Relaxed structures: InAlSbAs

The amount of Te in InAlSbAs was varied, by putting it in place of one As atom in cells of 36 and 16 atoms. In each cell the atoms and the lattice relaxed.

InAlSbAs (P3m1), relaxed in r2SCAN (VASP):
{"group": "P3m1", "cell": {"a": 4.304, "c": 7.17}, "sites": [["Al", "1b", "1/3", "2/3", 0.9852], ["As", "1c", "2/3", "1/3", 0.8894], ["In", "1c", "2/3", "1/3", 0.5199], ["Sb", "1b", "1/3", "2/3", 0.3575]]}

Te substituting for As in InAlSbAs (P3m1), 11.1% Te, relaxed in r2SCAN (VASP):
{"group": "R3m", "cell": {"a": 13.035, "c": 21.549}, "sites": [["Al", "9b", 0.0904, 0.5452, 0.7752], ["Al", "9b", 0.1105, 0.221, 0.4396], ["Al", "9b", 0.111, 0.2221, 0.7728], ["As", "3a", 0, 0, 0.4075], ["As", "3a", 0, 0, 0.7421], ["As", "18c", 0.0032, 0.3335, 0.4079], ["In", "3a", 0, 0, 0.2838], ["In", "3a", 0, 0, 0.6186], ["In", "3a", 0, 0, 0.9377], ["In", "18c", 0.0001, 0.3318, 0.618], ["Sb", "9b", 0.1046, 0.5523, 0.5633], ["Sb", "9b", 0.1103, 0.5551, 0.898], ["Sb", "9b", 0.1106, 0.2212, 0.564], ["Te", "3a", 0, 0, 0.0729]]}

Te substituting for As in InAlSbAs (P3m1), 11.1% Te, relaxed in PBEsol (VASP):
{"group": "R3m", "cell": {"a": 13.0, "c": 21.44}, "sites": [["Al", "9b", 0.0911, 0.5455, 0.7748], ["Al", "9b", 0.1105, 0.221, 0.4392], ["Al", "9b", 0.111, 0.2219, 0.7726], ["As", "3a", 0, 0, 0.4076], ["As", "3a", 0, 0, 0.7424], ["As", "18c", 0.0035, 0.3339, 0.408], ["In", "3a", 0, 0, 0.2838], ["In", "3a", 0, 0, 0.6188], ["In", "3a", 0, 0, 0.9379], ["In", "18c", 0.0001, 0.3315, 0.618], ["Sb", "9b", 0.1043, 0.5521, 0.5635], ["Sb", "9b", 0.1104, 0.5552, 0.8981], ["Sb", "9b", 0.1104, 0.2209, 0.564], ["Te", "3a", 0, 0, 0.073]]}

Te substituting for As in InAlSbAs (P3m1), 11.1% Te, relaxed in LDA (CP2K):
{"group": "R3m", "cell": {"a": 12.897, "c": 21.258}, "sites": [["Al", "9b", 0.0914, 0.5457, 0.7751], ["Al", "9b", 0.1105, 0.2211, 0.4394], ["Al", "9b", 0.111, 0.222, 0.7727], ["As", "3a", 0, 0, 0.4077], ["As", "3a", 0, 0, 0.7424], ["As", "18c", 0.0034, 0.3338, 0.408], ["In", "3a", 0, 0, 0.2836], ["In", "3a", 0, 0, 0.6186], ["In", "3a", 0, 0, 0.9375], ["In", "18c", 0.0002, 0.3317, 0.6178], ["Sb", "9b", 0.1044, 0.5522, 0.5634], ["Sb", "9b", 0.1103, 0.5552, 0.8981], ["Sb", "9b", 0.1105, 0.221, 0.564], ["Te", "3a", 0, 0, 0.0727]]}

Te substituting for As in InAlSbAs (P3m1), 25% Te, relaxed in r2SCAN (VASP):
16
Lattice="-4.393 0.0025 -7.162 4.393 0.0025 -7.162 4.393 -7.6268 0.0024" pbc="T T T"
Sb 2.196 -1.315 -11.789
Sb 4.376 -5.045 -11.742
In 2.196 -6.36 -10.638
In 0.019 -2.528 -10.588
As 2.196 -6.353 -7.962
Te 6.589 -6.358 -7.924
As 0.003 -2.534 -7.939
As 4.39 -2.534 -7.939
Al -2.196 -1.266 -7.332
Al 0.239 -4.938 -7.227
Al 4.154 -4.938 -7.227
Al 2.196 -1.545 -7.187
Sb 4.409 -5.047 -4.58
Sb 2.196 -1.299 -4.533
In 2.196 -6.38 -3.645
In -0.019 -2.531 -3.426

Te substituting for As in InAlSbAs (P3m1), 25% Te, relaxed in PBEsol (VASP):
16
Lattice="-4.3784 0.0031 -7.121 4.3784 0.0031 -7.121 4.3784 -7.605 0.003" pbc="T T T"
Sb 4.358 -5.029 -11.669
Sb 2.189 -1.317 -11.719
In 2.189 -6.343 -10.574
In 0.015 -2.519 -10.527
As 2.189 -6.345 -7.912
Te 6.568 -6.339 -7.872
As -0.006 -2.521 -7.89
As 4.385 -2.521 -7.89
Al -2.189 -1.261 -7.294
Al 0.223 -4.931 -7.194
Al 4.156 -4.931 -7.194
Al 2.189 -1.52 -7.159
Sb 4.399 -5.032 -4.548
Sb 2.189 -1.293 -4.505
In 2.189 -6.364 -3.624
In -0.015 -2.522 -3.406

Te substituting for As in InAlSbAs (P3m1), 25% Te, relaxed in LDA (CP2K):
16
Lattice="-4.34 0.003 -7.07 4.34 0.003 -7.07 4.34 -7.5337 0.0029" pbc="T T T"
Sb 4.317 -4.98 -11.591
Sb 2.17 -1.306 -11.63
In 2.17 -6.284 -10.497
In 0.011 -2.495 -10.453
As 2.17 -6.285 -7.853
Te 6.51 -6.28 -7.826
As -0.007 -2.499 -7.833
As 4.347 -2.499 -7.833
Al -2.17 -1.253 -7.223
Al 0.214 -4.89 -7.137
Al 4.127 -4.89 -7.137
Al 2.17 -1.5 -7.105
Sb 4.363 -4.983 -4.521
Sb 2.17 -1.279 -4.481
In 2.17 -6.3 -3.608
In -0.011 -2.498 -3.383
